Relaxed structures: Sn2GeSi

In Sn2GeSi, one Sn atom in 12 (site 4 of 6) was replaced by Al, Sb or Bi. All runs used one cell of 24 atoms, in which the atoms and the lattice relaxed.

Sn2GeSi (Pm), relaxed in r2SCAN:
{"group": "Pm", "cell": {"a": 7.437, "b": 4.289, "c": 10.521, "beta": 90.23}, "sites": [["Ge", "1a", 0.007, 0, 0.2445], ["Ge", "1a", 0.335, 0, 0.6013], ["Ge", "1b", 0.1803, 0.5, 0.6784], ["Si", "1a", 0.6522, 0, 0.6662], ["Si", "1b", 0.1839, 0.5, 0.9094], ["Si", "1b", 0.4809, 0.5, 0.9894], ["Sn", "1a", 0.0187, 0, 0.9928], ["Sn", "1a", 0.3237, 0, 0.3488], ["Sn", "1a", 0.6515, 0, 0.9127], ["Sn", "1b", 0.4926, 0.5, 0.2358], ["Sn", "1b", 0.8316, 0.5, 0.5947], ["Sn", "1b", 0.8425, 0.5, 0.3258]]}

Sn2GeSi (Pm), relaxed in PBEsol:
{"group": "Pm", "cell": {"a": 7.414, "b": 4.273, "c": 10.495, "beta": 90.21}, "sites": [["Ge", "1a", 0.0072, 0, 0.2445], ["Ge", "1a", 0.3352, 0, 0.602], ["Ge", "1b", 0.1803, 0.5, 0.6781], ["Si", "1a", 0.6528, 0, 0.6663], ["Si", "1b", 0.1836, 0.5, 0.9091], ["Si", "1b", 0.4808, 0.5, 0.989], ["Sn", "1a", 0.0188, 0, 0.9928], ["Sn", "1a", 0.3238, 0, 0.3497], ["Sn", "1a", 0.6519, 0, 0.9128], ["Sn", "1b", 0.492, 0.5, 0.2352], ["Sn", "1b", 0.832, 0.5, 0.5947], ["Sn", "1b", 0.8417, 0.5, 0.3259]]}

Sn2GeSi (Pm), relaxed in r2SCAN+D3(BJ):
{"group": "Pm", "cell": {"a": 7.405, "b": 4.27, "c": 10.476, "beta": 90.23}, "sites": [["Ge", "1a", 0.0071, 0, 0.2444], ["Ge", "1a", 0.3348, 0, 0.6015], ["Ge", "1b", 0.1802, 0.5, 0.6783], ["Si", "1a", 0.6523, 0, 0.6662], ["Si", "1b", 0.1837, 0.5, 0.9093], ["Si", "1b", 0.481, 0.5, 0.9893], ["Sn", "1a", 0.0187, 0, 0.9928], ["Sn", "1a", 0.3237, 0, 0.3492], ["Sn", "1a", 0.6518, 0, 0.9129], ["Sn", "1b", 0.4926, 0.5, 0.2357], ["Sn", "1b", 0.8318, 0.5, 0.5946], ["Sn", "1b", 0.8424, 0.5, 0.3258]]}

Al substituting for Sn (site 4 of 6) in Sn2GeSi (Pm), 1 in 12, relaxed in r2SCAN:
24
Lattice="-7.3733 4.2401 0.0155 7.3733 4.2401 -0.0155 0.0218 -4.2401 -10.5463" pbc="T T T"
Sn -0.111 -0.005 -10.46
Sn 7.262 0.005 -10.476
Si -3.535 -2.12 -10.417
Si -3.531 2.12 -10.424
Si -1.345 -2.12 -9.555
Sn -4.789 0.001 -9.559
Sn 2.585 -0.001 -9.574
Si -1.338 2.12 -9.57
Ge -1.2 -2.12 -7.127
Ge -1.313 2.12 -7.142
Si 2.54 -0.083 -6.984
Si -4.833 0.083 -6.968
Ge -2.462 -0.026 -6.361
Ge -2.462 4.266 -6.361
Al -6.113 2.12 -6.312
Sn 1.279 2.12 -6.308
Sn -2.358 0.022 -3.704
Sn -2.358 4.218 -3.704
Sn 1.144 6.36 -3.633
Sn 1.143 2.12 -3.48
Ge -0.021 -0.033 -2.55
Sn -3.698 2.12 -2.451
Sn 3.74 2.12 -2.477
Ge -0.021 4.273 -2.55

Al substituting for Sn (site 4 of 6) in Sn2GeSi (Pm), 1 in 12, relaxed in PBEsol:
24
Lattice="-7.3451 4.2268 0.0163 7.3451 4.2268 -0.0163 0.0229 -4.2268 -10.5208" pbc="T T T"
Si -3.524 -2.113 -10.392
Sn -0.111 -0.005 -10.428
Sn 7.234 0.005 -10.445
Si -3.518 2.113 -10.399
Si -1.34 -2.113 -9.53
Sn -4.769 0.001 -9.532
Sn 2.576 -0.001 -9.548
Si -1.33 2.113 -9.542
Ge -1.197 -2.113 -7.107
Ge -1.309 2.113 -7.119
Si 2.529 -0.084 -6.963
Si -4.816 0.084 -6.947
Ge -2.45 -0.027 -6.351
Ge -2.45 4.254 -6.351
Al -6.094 2.113 -6.305
Sn 1.274 2.113 -6.298
Sn -2.346 0.024 -3.702
Sn -2.346 4.202 -3.702
Sn 1.139 6.34 -3.635
Sn 1.14 2.113 -3.477
Ge -0.016 -0.035 -2.537
Sn 3.731 2.113 -2.472
Ge -0.016 4.262 -2.537
Sn -3.684 2.113 -2.444

Al substituting for Sn (site 4 of 6) in Sn2GeSi (Pm), 1 in 12, relaxed in r2SCAN+D3(BJ):
24
Lattice="-7.3386 4.2197 0.0158 7.3386 4.2197 -0.0158 0.0222 -4.2197 -10.5059" pbc="T T T"
Si -3.519 -2.11 -10.377
Sn -0.109 -0.005 -10.419
Sn 7.229 0.005 -10.435
Si -3.515 2.11 -10.386
Si -1.338 -2.11 -9.517
Sn -4.767 0.001 -9.521
Sn 2.572 -0.001 -9.537
Si -1.33 2.11 -9.532
Ge -1.193 -2.11 -7.099
Ge -1.306 2.11 -7.114
Si 2.529 -0.084 -6.956
Si -4.81 0.084 -6.94
Ge -2.448 -0.026 -6.337
Al -6.087 2.11 -6.289
Sn 1.273 2.11 -6.284
Ge -2.448 4.245 -6.337
Sn -2.346 0.023 -3.693
Sn -2.346 4.197 -3.693
Sn 1.137 6.33 -3.624
Sn 1.138 2.11 -3.469
Ge -0.02 -0.033 -2.537
Sn 3.723 2.11 -2.468
Ge -0.02 4.253 -2.537
Sn -3.682 2.11 -2.441

Sb substituting for Sn (site 4 of 6) in Sn2GeSi (Pm), 1 in 12, relaxed in r2SCAN:
24
Lattice="-7.4819 4.3045 0.005 7.4819 4.3045 -0.005 0.0072 -4.3045 -10.5057" pbc="T T T"
Si -3.604 -2.152 -10.378
Sn -0.134 0.003 -10.431
Sn 7.348 -0.003 -10.436
Si -3.584 2.152 -10.386
Si -1.383 -2.152 -9.572
Sn -4.871 0.011 -9.587
Sn 2.611 -0.011 -9.592
Si -1.37 2.152 -9.555
Ge -1.347 2.152 -7.126
Ge 6.038 2.152 -7.147
Si -4.838 -0.015 -6.99
Si 2.644 0.015 -6.995
Ge -2.498 0.017 -6.308
Sb -6.223 2.152 -6.267
Ge -2.498 4.287 -6.308
Sn 1.26 2.152 -6.242
Sn -2.421 -0.01 -3.657
Sn -2.421 4.315 -3.657
Sn 1.191 2.152 -3.417
Sn 1.203 6.457 -3.392
Ge -0.051 0.005 -2.587
Ge -0.051 4.3 -2.587
Sn -3.654 2.152 -2.479
Sn 3.799 2.152 -2.479

Sb substituting for Sn (site 4 of 6) in Sn2GeSi (Pm), 1 in 12, relaxed in PBEsol:
24
Lattice="-7.4477 4.2919 0.0052 7.4477 4.2919 -0.0052 0.0076 -4.2919 -10.4819" pbc="T T T"
Sn -0.134 0.005 -10.41
Sn 7.314 -0.005 -10.415
Si -3.567 2.146 -10.357
Si -3.588 -2.146 -10.346
Si -1.368 -2.146 -9.552
Sn -4.851 0.012 -9.568
Sn 2.596 -0.012 -9.573
Si -1.359 2.146 -9.531
Ge -1.34 2.146 -7.107
Ge 6.014 2.146 -7.132
Si -4.824 -0.017 -6.978
Si 2.624 0.017 -6.984
Ge -2.486 0.019 -6.298
Ge -2.486 4.273 -6.298
Sb -6.199 2.146 -6.249
Sn 1.251 2.146 -6.225
Sn -2.414 -0.012 -3.656
Sn -2.414 4.303 -3.656
Sn 1.189 2.146 -3.408
Sn 1.205 6.438 -3.382
Ge -0.052 0.004 -2.582
Ge -0.052 4.288 -2.582
Sn -3.627 2.146 -2.463
Sn 3.786 2.146 -2.466

Sb substituting for Sn (site 4 of 6) in Sn2GeSi (Pm), 1 in 12, relaxed in r2SCAN+D3(BJ):
24
Lattice="-7.4496 4.2834 0.0049 7.4496 4.2834 -0.0049 0.0071 -4.2834 -10.456" pbc="T T T"
Sn -0.132 0.003 -10.381
Sn 7.317 -0.003 -10.386
Si -3.591 -2.142 -10.33
Si -3.568 2.142 -10.335
Si -1.377 -2.142 -9.527
Sn -4.852 0.01 -9.542
Sn 2.597 -0.01 -9.547
Si -1.362 2.142 -9.507
Ge -1.339 2.142 -7.088
Ge 6.009 2.142 -7.111
Si -4.817 -0.014 -6.955
Si 2.633 0.014 -6.96
Ge -2.487 0.017 -6.28
Ge -2.487 4.267 -6.28
Sb -6.201 2.142 -6.241
Sn 1.255 2.142 -6.212
Sn -2.41 -0.011 -3.643
Sn -2.41 4.294 -3.643
Sn 1.186 2.142 -3.401
Sn 1.199 6.425 -3.381
Ge -0.051 0.004 -2.574
Ge -0.051 4.28 -2.574
Sn -3.639 2.142 -2.468
Sn 3.782 2.142 -2.466

Bi substituting for Sn (site 4 of 6) in Sn2GeSi (Pm), 1 in 12, relaxed in r2SCAN:
24
Lattice="-7.4968 4.3148 0.0063 7.4968 4.3148 -0.0063 0.0091 -4.3148 -10.5416" pbc="T T T"
Si -3.609 -2.157 -10.46
Sn -0.135 -0.004 -10.451
Sn 7.361 0.004 -10.457
Si -3.59 2.157 -10.413
Si -1.407 -2.157 -9.608
Sn -4.87 -0.004 -9.63
Sn 2.627 0.004 -9.637
Si -1.37 2.157 -9.584
Ge 5.989 2.157 -7.199
Ge -1.337 2.157 -7.149
Si -4.817 -0.065 -7.036
Si 2.68 0.065 -7.042
Ge -2.498 0.006 -6.325
Bi -6.262 2.157 -6.294
Sn 1.279 2.157 -6.258
Ge -2.498 4.308 -6.325
Sn -2.418 -0.019 -3.666
Sn -2.418 4.334 -3.666
Sn 1.196 2.157 -3.423
Sn 1.194 6.472 -3.352
Ge -0.052 0.012 -2.572
Ge -0.052 4.303 -2.572
Sn -3.658 2.157 -2.516
Sn 3.808 2.157 -2.477

Bi substituting for Sn (site 4 of 6) in Sn2GeSi (Pm), 1 in 12, relaxed in PBEsol:
24
Lattice="-7.4643 4.3023 0.0064 7.4643 4.3023 -0.0064 0.0092 -4.3023 -10.5151" pbc="T T T"
Si -3.594 -2.151 -10.427
Sn -0.136 -0.002 -10.425
Sn 7.329 0.002 -10.432
Si -3.574 2.151 -10.381
Si -1.394 -2.151 -9.586
Sn -4.852 -0.003 -9.609
Sn 2.613 0.003 -9.616
Si -1.36 2.151 -9.558
Ge 5.962 2.151 -7.181
Ge -1.331 2.151 -7.128
Si -4.805 -0.065 -7.021
Si 2.66 0.065 -7.027
Ge -2.486 0.011 -6.313
Bi -6.239 2.151 -6.274
Ge -2.486 4.291 -6.313
Sn 1.269 2.151 -6.239
Sn -2.409 -0.023 -3.664
Sn -2.409 4.325 -3.664
Sn 1.194 2.151 -3.413
Sn 1.198 6.453 -3.341
Ge -0.052 0.011 -2.566
Ge -0.052 4.291 -2.566
Sn -3.629 2.151 -2.503
Sn 3.795 2.151 -2.463

Bi substituting for Sn (site 4 of 6) in Sn2GeSi (Pm), 1 in 12, relaxed in r2SCAN+D3(BJ):
24
Lattice="-7.4638 4.2938 0.006 7.4638 4.2938 -0.006 0.0087 -4.2938 -10.4923" pbc="T T T"
Si -3.596 -2.147 -10.414
Sn -0.134 -0.004 -10.4
Sn 7.33 0.004 -10.406
Si -3.574 2.147 -10.362
Si -1.402 -2.147 -9.564
Sn -4.851 -0.004 -9.586
Sn 2.613 0.004 -9.592
Si -1.361 2.147 -9.536
Ge 5.956 2.147 -7.166
Ge -1.327 2.147 -7.111
Si -4.796 -0.064 -7.001
Si 2.668 0.064 -7.007
Ge -2.486 0.007 -6.295
Bi -6.241 2.147 -6.27
Ge -2.486 4.287 -6.295
Sn 1.275 2.147 -6.227
Sn -2.406 -0.02 -3.651
Sn -2.406 4.314 -3.651
Sn 1.192 2.147 -3.406
Sn 1.189 6.441 -3.342
Ge -0.051 0.011 -2.559
Ge -0.051 4.282 -2.559
Sn -3.643 2.147 -2.507
Sn 3.792 2.147 -2.464
